KTl2NiF6 (C2/m)

The starting structure is that of KTl2GaF6 (Fm-3m), with Ga replaced by Ni.

Method
VASP relaxed the atoms and the lattice in PBE+U, with PBE PAW potentials (F, K_sv, Ni_pv, Tl_d), a 520 eV cutoff, Gaussian smearing of 0.05 eV, U = 6.2 eV on Ni d and 5×5×5 k-points along the computed cell's own vectors. r2SCAN was run once at that geometry, with no U, from the same starting spins. The spins are collinear and spin–orbit coupling is left out, so no moment has an orbital part. An atom's moment is the part within a sphere round it, so the atoms' moments needn't add up to the cell's. In a test, such moments on V to Ni lay typically 0.2 to 0.4 μB from measured ordered moments. In a test, a search of spin orders like the one below ended with antiparallel spins for three in four known antiferromagnets, and with parallel ones for seven in eight ferromagnets.

Computing times, on virtual CPUs of a shared Intel Xeon server
Method | k-points | Work | Runs | Total CPU time
PBE+U (VASP) | 5×5×5 | 1 cell of 10 atoms, relaxed | 37 | 36 h
r2SCAN (VASP) | 5×5×5 | 1 cell of 10 atoms, fixed geometry | 1 | 80 min
A total includes any relaxation, mostly from another method's geometry, and further runs for band edges, spin states, other properties or references, whose cells and meshes can differ.

The relaxed crystal lies within 0.1 Å of the higher symmetry R-3m. In a test of crystals so near a higher symmetry, about one in twenty had stopped over 1 meV per atom short of its minimum. The PBE+U formation energy is against the pure elements, each relaxed by the same method but with no U on Ni. It includes the fitted corrections of Wang et al. (2021) that the Materials Project uses: −0.462 eV for each F and −2.541 eV for each Ni. In a test on known compounds, such values lay typically 0.05 eV per atom from measured enthalpies, and over 0.18 in one case of ten. It doesn't show whether the crystal is stable against other compounds.

Results
Property | Method and value
Net spin moment of the 10-atom cell | PBE+U gives 3.00 μB, r2SCAN gives 1.00 μB
Formation energy | PBE+U gives −2.242 eV/atom
Volume | PBE+U gives 18.40 Å³ per atom

In PBE+U the state given has parallel spins, and a gap at the computed k-points. Its spins started with sizes of 1 μB on Ni. The crystal was first relaxed from a start with parallel spins, and two other patterns of signs were then tried at that geometry. The first state was taken further. The nearest other had antiparallel spins that cancel, and lay 3 meV per atom of Ni above it. So small a difference leaves the true order open. While the symmetry was kept, the lowest of these states had partly filled d levels and no gap. So it was relaxed again with no symmetry, which lets the d orbitals fill otherwise. That lowered it by 49 meV per atom, and gave the structure and values here. The orders weren't compared again. Any distortions of under 0.02 Å were then averaged out. The crystal started in the space group Fm-3m and ended in C2/m. That change may belong to this one state at 0 K, and need not be seen in a sample. r2SCAN reached another spin state than PBE+U did.

Structure
The crystal is monoclinic (C2/m). Its 10-atom cell in JSON:
{"lattice_angstrom": [[0.0, 4.3065, 4.3065], [4.7471, -0.4372, 4.7437], [4.306, 4.3026, 0.0039]], "species": ["F", "F", "F", "F", "F", "F", "K", "Ni", "Tl", "Tl"], "fractional": [[0.7826, 0.1919, 0.2375], [0.2102, 0.8108, 0.7632], [0.2089, 0.8144, 0.2163], [0.7839, 0.1883, 0.7844], [0.2379, 0.1883, 0.7844], [0.7549, 0.8144, 0.2163], [0.4964, 0.5014, 0.5003], [0.9964, 0.0014, 0.0003], [0.2695, 0.1818, 0.2738], [0.7233, 0.8209, 0.7269]]}

Spin moments in μB, in the same order of atoms:
PBE+U: 0.10 0.10 0.10 0.10 0.10 0.10 0.01 2.33 0.00 0.00
r2SCAN: −0.01 −0.01 0.00 0.00 0.00 0.00 0.00 1.00 0.00 0.00